Relaxed structures: W2MoSi4Ge2

In W2MoSi4Ge2, one Si atom in 12 (next to 2 Ge, 3 Mo, 3 Si and 2 W) was replaced by Al or As. All runs used one cell of 27 atoms, in which the atoms and the lattice relaxed.

W2MoSi4Ge2 (C2), relaxed in PBE (GPAW):
{"group": "C2", "cell": {"a": 4.684, "b": 8.152, "c": 6.699, "beta": 90.2}, "sites": [["Ge", "4c", 0.2469, 0.9185, 0.8339], ["Mo", "2b", 0, 0.5007, 0.5], ["Si", "2b", 0, 0.1626, 0.5], ["Si", "2b", 0, 0.8345, 0.5], ["Si", "4c", 0.2477, 0.0849, 0.1725], ["W", "4c", 0.2499, 0.2477, 0.8303]]}

Al substituting for Si (next to 2 Ge, 3 Mo, 3 Si and 2 W) in W2MoSi4Ge2 (C2), 1 in 12, relaxed in PBE (GPAW):
27
Lattice="7.054 -4.0902 -0.0256 -7.054 -4.0902 0.0256 -2.3269 4.0902 -6.6747" pbc="T T T"
W 1.208 -2.082 -5.603
Ge -5.842 -0.677 -5.557
Ge -1.134 -0.661 -5.56
Ge 3.574 -0.655 -5.588
W -1.148 2.033 -5.554
Si -1.157 -3.387 -5.523
W -3.506 -2.067 -5.532
Si -3.532 0.684 -5.518
Si 1.177 0.681 -5.522
Si 2.344 -2.748 -3.361
Si -2.34 -5.44 -3.336
Mo -4.655 -4.061 -3.318
Mo 0.012 -4.119 -3.342
Si -2.319 -2.748 -3.322
Si -4.69 -1.35 -3.322
Al 0.012 -1.359 -3.342
Mo -2.375 0.03 -3.34
Si 0.012 1.337 -3.342
Si 1.181 -3.387 -1.161
Si 5.901 -3.409 -1.187
W 3.531 -2.067 -1.151
W 1.172 -6.148 -1.129
Ge -1.188 -4.767 -1.1
Ge 3.505 -4.746 -1.121
Si -3.498 -3.407 -1.14
W -1.183 -2.082 -1.08
Ge 1.159 -0.661 -1.123

As substituting for Si (next to 2 Ge, 3 Mo, 3 Si and 2 W) in W2MoSi4Ge2 (C2), 1 in 12, relaxed in PBE (GPAW):
27
Lattice="7.0472 -4.0953 -0.0039 -7.0472 -4.0953 0.0039 -2.3454 4.0953 -6.7287" pbc="T T T"
Ge -1.182 -0.646 -5.665
Si -1.184 -3.389 -5.56
W -3.514 -2.08 -5.585
W 1.191 -2.085 -5.606
Ge -5.843 -0.676 -5.607
Ge 3.554 -0.669 -5.621
Si -3.532 0.692 -5.579
Si 1.17 0.695 -5.565
W -1.162 2.028 -5.583
Si -2.355 -5.45 -3.365
Mo -4.674 -4.082 -3.359
Mo 0.002 -4.109 -3.365
Si -2.379 -2.795 -3.354
Si 2.382 -2.795 -3.376
Si -7.045 -2.692 -3.361
Si -4.688 -1.355 -3.362
As 0.002 -1.329 -3.365
Mo -2.369 0.013 -3.367
Si 1.188 -3.389 -1.17
Si 5.881 -3.4 -1.168
W 1.166 -6.163 -1.147
Ge -1.201 -4.771 -1.119
Ge 3.497 -4.765 -1.113
Si -3.511 -3.403 -1.147
W -1.188 -2.085 -1.124
W 3.518 -2.08 -1.145
Ge 1.186 -0.646 -1.065
